Orthorhombic Ca2CoPdZn from first principles

This crystal was modelled from Ca2IrPdZn (Imm2) by replacing Ir by Co.

How was it computed?
We optimised the atoms and lattice with plane-wave PBEsol in VASP, keeping the symmetry. We then ran optPBE-vdW (VASP) on the result. For comparison we relaxed it with the machine-learned potential PET-OMat-S.

Computing times, on virtual CPUs of a shared Intel Xeon server
Method | k-points | One run
PBEsol (VASP) | 11×11×11 | not given
optPBE-vdW (VASP) | 11×11×11 | not given
PET-OMat-S | n/a | under 1 s on 1 CPU
PBEsol+DMFT (w2dynamics) | 8×8×8 | 5.2 min on 8 CPUs
One run is the wall time to compute the 5-atom cell from scratch, at fixed geometry with those k-points, plus any analysis of its bands, orbitals and charges, which differs between methods. DMFT's k-points and times are for primitive cells, which can have fewer atoms, and one run covers its bands and all the iterations of its loop.

optPBE-vdW is a nonlocal van der Waals functional whose exchange was fitted to molecular dimers. The density of states is a broadened average over interpolated bands, and can be 20% or more from the value at the Fermi level itself. The spins were started parallel, and another order may lie lower.

What does the calculation predict?
Property | PBEsol | PET-OMat-S | optPBE-vdW
Formation energy (eV/atom) | −0.276 | −0.314 | n/a
Spin moment per atom (μB) | 0.06 | n/a | 0.00
Volume per atom (Å³) | 19.37 | 20.40 | n/a
Bulk modulus (GPa) | n/a | 61 | n/a
Density of states at E_F (states/eV per atom) | 0.68 | n/a | 0.61

It has no band gap in PBEsol, and the states at the Fermi level are mainly Co d. Dynamical mean-field theory (PBEsol+DMFT in w2dynamics; U = 7.3 eV and J = 0.88 eV on Co d) describes the paramagnet at 600 K. Such results depend on U and J. The paramagnet is a Fermi liquid. It has a mass enhancement of 1.6 and no large unscreened d moment.

What is known of its stability?
At 0 K, PET-OMat-S finds no imaginary vibration in a supercell of 40 atoms.

Where are the atoms?
The crystal is orthorhombic (Imm2). Its primitive cell in POSCAR format:
Ca2CoPdZn
1.0
-2.068 4.3239 2.7083
2.068 -4.3239 2.7083
2.068 4.3239 -2.7083
Ca Zn Pd Co
2 1 1 1
Direct
0.6967 0.9953 0.7014
0.2939 0.9953 0.2986
0.9769 0.4769 0.5
0.271 0.271 0
0.7455 0.7455 0